Crystal record: Li3TaSe4 (I-42m)

This crystal was modelled from Na3TaS4 (I-42m) by replacing S by Se, then replacing Na by Li.

Structure relaxed by PBEsol in the program VASP. Relaxed separately: the hybrid HSE06 (VASP), the machine-learned potential PET-OMAD-S and r2SCAN (VASP).

Computing times, on virtual CPUs of a shared Intel Xeon server
Method | k-points | One run
PBEsol (VASP) | 6×6×6 | 1.8 min on 1 CPU
r2SCAN (VASP) | 6×6×6 | 3.5 min on 2 CPUs
HSEsol (VASP) | 3×3×3 | 2.2 min on 16 CPUs
HSE06 (VASP) | 3×3×3 | 2.2 min on 12 CPUs
PET-OMAD-S | n/a | under 1 s on 1 CPU
One run is the wall time to compute the 8-atom cell from scratch, at fixed geometry with those k-points, plus any analysis of its bands, orbitals and charges, which differs between methods. Semilocal runs correct the energies, forces and stresses of HSEsol (VASP) and HSE06 (VASP) for a coarse k-mesh, and a single run's time leaves them out.

The HSE06 k-mesh is coarse, which can put its gap about 0.05 eV off.

The crystal is tetragonal (I-42m). Its primitive cell in POSCAR format:
Li3TaSe4
1.0
-2.942 2.942 5.6813
2.942 -2.942 5.6813
2.942 2.942 -5.6813
Li Se Ta
3 4 1
Direct
0 0 0
0.25 0.75 0.5
0.75 0.25 0.5
0.1432 0.6148 0
0.3852 0.3852 0.5283
0.6148 0.1432 0
0.8568 0.8568 0.4717
0.5 0.5 0

Li has 4 Se at 2.55 to 2.59 Å; Ta has 4 Se at 2.40 Å.

Property | PBEsol | HSE06 | PET-OMAD-S | r2SCAN
Band gap (eV) | 2.23 | 3.17 | n/a | 2.63
Formation energy (eV/atom) | −0.946 | −1.133 | −0.956 | −1.189
Volume per atom (Å³) | 24.59 | 25.17 | 24.58 | 25.08
Bulk modulus (GPa) | 26 | n/a | 26 | n/a
Harmonic-mean electron mass (m_e) | 1.208 | 1.238 | n/a | 1.419
Harmonic-mean hole mass (m_e) | 1.38 | 1.30 | n/a | 1.40
Shear modulus (GPa) | 8 | n/a | 5 | n/a
Debye temperature from elasticity (K) | 152 | n/a | 129 | n/a
Highest TO phonon at Γ (cm⁻¹) | 310 | n/a | 310 | n/a

In PBEsol the gap is indirect; the valence edge is mainly Se p; the conduction edge is mainly Ta d.

At 0 K, PBEsol finds no imaginary vibration at the zone centre.